Orthorhombic Ti2FeAlO6 from first principles

Ti2FeAlO6 was modelled from Bi2FeAlO6 (Pmm2; itself made from BiFeO3 by substitution) by replacing Bi by Ti.

The geometry is from rev-vdW-DF2 (VASP, 520 eV cutoff) under symmetry constraints.

Computing times, on virtual CPUs of a shared server
Method | k-points | One run
rev-vdW-DF2 (VASP) | 8×4×6 | 2.7 min on 8 CPUs
r2SCAN+rVV10 (VASP) | 8×4×6 | 6 min on 6 CPUs
One run is the wall time to compute the 10-atom cell from scratch, at fixed geometry with those k-points, plus any analysis of its bands, orbitals and charges, which differs between methods.

A machine-learned potential finds that this structure, once disturbed, distorts and gains at least 367 meV per atom. The density of states is a broadened average over interpolated bands, and can be 20% or more from the value at the Fermi level itself. rev-vdW-DF2 often misses the gap of magnetic compounds like this one. The spins were started parallel, and another order may lie lower.

The crystal is orthorhombic (Pmm2). Its primitive cell in fractional coordinates:
a, b, c = 3.428, 6.816, 4.787 Å; α, β, γ = 90°, 90°, 90°
O 0 0 0.1592
O 0 0.2405 0.703
O 0.5 0 0.6749
O 0 0.5 0.1173
O 0 0.7595 0.703
O 0.5 0.5 0.7103
Al 0 0 0.5291
Fe 0 0.5 0.4931
Ti 0.5 0.2527 0.9131
Ti 0.5 0.7473 0.9131

Method | Formation energy (eV/atom) | Spin moment per atom (μB) | Volume per atom (Å³) | Density of states at E_F (states/eV per atom)
rev-vdW-DF2 | −2.341 | 0.55 | 11.18 | 0.54

It has no band gap in rev-vdW-DF2, and the states at the Fermi level are mainly Ti d and Fe d.